Relaxed structures: CoPd3Ni2Si3

Hydrostatic pressure was applied to CoPd3Ni2Si3. The atoms and the lattice relaxed at each pressure.

CoPd3Ni2Si3 (I-4m2), at 3 GPa, relaxed in r2SCAN (VASP):
{"group": "I-4m2", "cell": {"a": 3.904, "c": 16.503}, "sites": [["Co", "2a", 0, 0, 0], ["Ni", "4e", 0, 0, 0.334], ["Pd", "2d", 0, 0.5, 0.75], ["Pd", "4f", 0, 0.5, 0.0836], ["Si", "2c", 0, 0.5, 0.25], ["Si", "4f", 0, 0.5, 0.5821]]}

CoPd3Ni2Si3 (I-4m2), at 3 GPa, relaxed in PBEsol (Quantum ESPRESSO):
{"group": "I-4m2", "cell": {"a": 3.889, "c": 16.435}, "sites": [["Co", "2a", 0, 0, 0], ["Ni", "4e", 0, 0, 0.334], ["Pd", "2d", 0, 0.5, 0.75], ["Pd", "4f", 0, 0.5, 0.0835], ["Si", "2c", 0, 0.5, 0.25], ["Si", "4f", 0, 0.5, 0.5821]]}

CoPd3Ni2Si3 (I-4m2), at 6 GPa, relaxed in r2SCAN (VASP):
{"group": "I-4m2", "cell": {"a": 3.884, "c": 16.417}, "sites": [["Co", "2a", 0, 0, 0], ["Ni", "4e", 0, 0, 0.334], ["Pd", "2d", 0, 0.5, 0.75], ["Pd", "4f", 0, 0.5, 0.0836], ["Si", "2c", 0, 0.5, 0.25], ["Si", "4f", 0, 0.5, 0.5822]]}

CoPd3Ni2Si3 (I-4m2), at 6 GPa, relaxed in PBEsol (Quantum ESPRESSO):
{"group": "I-4m2", "cell": {"a": 3.87, "c": 16.349}, "sites": [["Co", "2a", 0, 0, 0], ["Ni", "4e", 0, 0, 0.3339], ["Pd", "2d", 0, 0.5, 0.75], ["Pd", "4f", 0, 0.5, 0.0835], ["Si", "2c", 0, 0.5, 0.25], ["Si", "4f", 0, 0.5, 0.5823]]}

CoPd3Ni2Si3 (I-4m2), at 12 GPa, relaxed in r2SCAN (VASP):
{"group": "I-4m2", "cell": {"a": 3.848, "c": 16.263}, "sites": [["Co", "2a", 0, 0, 0], ["Ni", "4e", 0, 0, 0.334], ["Pd", "2d", 0, 0.5, 0.75], ["Pd", "4f", 0, 0.5, 0.0837], ["Si", "2c", 0, 0.5, 0.25], ["Si", "4f", 0, 0.5, 0.5824]]}

CoPd3Ni2Si3 (I-4m2), at 12 GPa, relaxed in PBEsol (Quantum ESPRESSO):
{"group": "I-4m2", "cell": {"a": 3.836, "c": 16.2}, "sites": [["Co", "2a", 0, 0, 0], ["Ni", "4e", 0, 0, 0.3339], ["Pd", "2d", 0, 0.5, 0.75], ["Pd", "4f", 0, 0.5, 0.0835], ["Si", "2c", 0, 0.5, 0.25], ["Si", "4f", 0, 0.5, 0.5824]]}
